Monoclinic Cu4Hg2SiGeS8 from first principles

This crystal was modelled from Cu2CdSiS4 (Pmn21) by replacing 50% of the Si by Ge in an ordered pattern, then replacing Cd by Hg.

How was it computed?
The geometry is from HSE06 (420 eV cutoff) under symmetry constraints. Values from r2SCAN and the machine-learned potential SevenNet-l3i5 follow a separate relaxation.

Computing times, on virtual CPUs of a shared AMD EPYC server
Method | k-points | One run
HSE06 | 2×2×2 | 90 s on 1 CPU
r2SCAN | 4×4×4 | 2.9 min on 1 CPU
r2SCAN+rVV10 | 4×4×4 | 1.7 min on 1 CPU
HISS | 3×3×3 | 2.6 min on 2 CPUs
SevenNet-l3i5 | n/a | under 1 s on 1 CPU
One run is the wall time to compute the 16-atom cell from scratch, at fixed geometry with those k-points, plus any analysis of its bands, orbitals and charges, which differs between methods. Semilocal runs correct the energies, forces and stresses of HSE06 and HISS for a coarse k-mesh, and a single run's time leaves them out.

Spin-orbit coupling is left out of the properties listed below, though the crystal holds Hg. The formation energy's elemental references include the S8 molecule. The HSE06 k-mesh is coarse, which can put its gap about 0.1 eV off.

What does the calculation predict?
Property | HSE06 | r2SCAN | SevenNet-l3i5
Band gap (eV) | 1.47 | 0.55 | n/a
Formation energy (eV/atom) | −0.472 | −0.454 | −0.344
Volume per atom (Å³) | 19.88 | 19.56 | 20.11
Bulk modulus (GPa) | n/a | n/a | 66
Harmonic-mean electron mass (m_e) | n/a | 0.142 | n/a

In HSE06 the gap is direct. The hybrid HISS in a DFT program disagrees on the band gap, giving 2.06 eV.

What is known of its stability?
At 0 K, HSE06 finds no imaginary vibration at the zone centre.

Where are the atoms?
The crystal is monoclinic (Pm). Its primitive cell in POSCAR format:
Cu4Hg2SiGeS8
1.0
7.6812 0 0
0 6.557 0.0037
0 0.0036 6.3149
Ge Si S Cu Hg
1 1 8 4 2
Direct
0 0.3218 0.0055
0.5 0.679 0.5079
0 0.651 0.0974
0.5 0.3633 0.5979
0 0.2937 0.6525
0.5 0.7035 0.1691
0.2306 0.1571 0.1356
0.2786 0.8368 0.6337
0.7694 0.1571 0.1356
0.7214 0.8368 0.6337
0.2513 0.8257 0.0022
0.2538 0.1725 0.5012
0.7487 0.8257 0.0022
0.7462 0.1725 0.5012
0 0.6547 0.5009
0.5 0.3487 0.0004